Relaxed structures: WMo2VSe8

Biaxial strain was applied to WMo2VSe8 in the (0001) plane. Positive strain is tensile. The atoms and the rest of the lattice relaxed, so that the only stress is the imposed one.

WMo2VSe8 (P-6m2), +0.5% biaxial strain in the (0001) plane, spin-polarized, relaxed in PBE+D3(BJ) (GPAW):
{"group": "P-6m2", "cell": {"a": 3.298, "c": 25.166}, "sites": [["Mo", "2i", "2/3", "1/3", 0.2479], ["Se", "2g", 0, 0, 0.1818], ["Se", "2g", 0, 0, 0.3141], ["Se", "2i", "2/3", "1/3", 0.0633], ["Se", "2i", "2/3", "1/3", 0.4334], ["V", "1a", 0, 0, 0], ["W", "1b", 0, 0, 0.5]]}

WMo2VSe8 (P-6m2), +1% biaxial strain in the (0001) plane, spin-polarized, relaxed in PBE+D3(BJ) (GPAW):
{"group": "P-6m2", "cell": {"a": 3.315, "c": 25.114}, "sites": [["Mo", "2i", "2/3", "1/3", 0.2479], ["Se", "2g", 0, 0, 0.1818], ["Se", "2g", 0, 0, 0.314], ["Se", "2i", "2/3", "1/3", 0.0633], ["Se", "2i", "2/3", "1/3", 0.4335], ["V", "1a", 0, 0, 0], ["W", "1b", 0, 0, 0.5]]}

WMo2VSe8 (P-6m2), +1.5% biaxial strain in the (0001) plane, spin-polarized, relaxed in PBE+D3(BJ) (GPAW):
{"group": "P-6m2", "cell": {"a": 3.331, "c": 25.065}, "sites": [["Mo", "2i", "2/3", "1/3", 0.2479], ["Se", "2g", 0, 0, 0.1819], ["Se", "2g", 0, 0, 0.3138], ["Se", "2i", "2/3", "1/3", 0.0632], ["Se", "2i", "2/3", "1/3", 0.4336], ["V", "1a", 0, 0, 0], ["W", "1b", 0, 0, 0.5]]}

WMo2VSe8 (P-6m2), +1.5% biaxial strain in the (0001) plane, other dimensions held, spin-polarized, relaxed in PBE+D3(BJ) (GPAW):
{"group": "P-6m2", "cell": {"a": 3.331, "c": 25.214}, "sites": [["Mo", "2i", "2/3", "1/3", 0.248], ["Se", "2g", 0, 0, 0.1823], ["Se", "2g", 0, 0, 0.3136], ["Se", "2i", "2/3", "1/3", 0.0629], ["Se", "2i", "2/3", "1/3", 0.4339], ["V", "1a", 0, 0, 0], ["W", "1b", 0, 0, 0.5]]}
